Crystal record: Er4NiGe (P4/mcc)

The starting structure is that of Hf4FeP (P4/mcc), with Hf replaced by Er, Fe replaced by Ni, and P replaced by Ge.

Method
VASP relaxed the atoms and the lattice in PBE, with PBE PAW potentials (Ni_pv, Ge_d, Er_3), a 520 eV cutoff, Gaussian smearing of 0.1 eV and 4×4×5 k-points along the computed cell's own vectors. The spins are collinear and spin–orbit coupling is left out, so no moment has an orbital part. An atom's moment is the part within a sphere round it, so the atoms' moments needn't add up to the cell's. In a test, a search of spin orders like the one below ended with antiparallel spins for three in four known antiferromagnets, and with parallel ones for seven in eight ferromagnets.

Computing times, on virtual CPUs of a shared Intel Xeon server
Method | k-points | Work | Runs | Total CPU time
PBE (VASP) | 4×4×5 | 1 cell of 12 atoms, relaxed | 10 | 13 h
A total includes any relaxation, mostly from another method's geometry, and further runs for band edges, spin states, other properties or references, whose cells and meshes can differ.

The 4f electrons of Er are frozen in the core, as in Er³⁺, so no computed moment includes theirs. By Hund's rules the free ion has 9 μB, from spin and orbit together, and a crystal's field can lower that. The PBE formation energy is against the pure elements, each relaxed by the same method, and has no fitted corrections. In a test on known compounds, such values lay typically 0.05 eV per atom from measured enthalpies, and over 0.18 in one case of ten. It doesn't show whether the crystal is stable against other compounds.

Structure
The crystal is tetragonal, P4/mcc (No. 124), with a = 6.877 Å, c = 6.150 Å. These and the sites are of the conventional cell, and the computed one has 12 atoms.

Element | Site | Position | Spin moment in PBE, without the 4f electrons of Er (μB)
Ni | 2a | 0, 0, 1/4 | 0.00
Ge | 2c | 1/2, 1/2, 1/4 | 0.00
Er | 8m | 0.3144, 0.1688, 0 | 0.00

Results
Property | Method and value
Net spin moment of the 12-atom cell, without the 4f electrons of Er | PBE gives 0.00 μB
Formation energy | PBE gives −0.418 eV/atom
Volume | PBE gives 24.24 Å³ per atom

In PBE the state given has no atom with a moment of 0.1 μB or more, and no gap or one of under 0.1 eV. Its spins started with sizes of 1.5 μB on Ni. The crystal was first relaxed from a start with parallel spins, and two other patterns of signs were then tried at that geometry. The first state is the one given. The nearest other had no atom with a moment of 0.1 μB or more, with a net moment of 0.00 μB for this cell, and lay 2 meV per atom of Ni above it. So small a difference leaves the true order open. The relaxation kept the symmetry of the atoms and their starting spins. Any distortions of under 0.02 Å were then averaged out.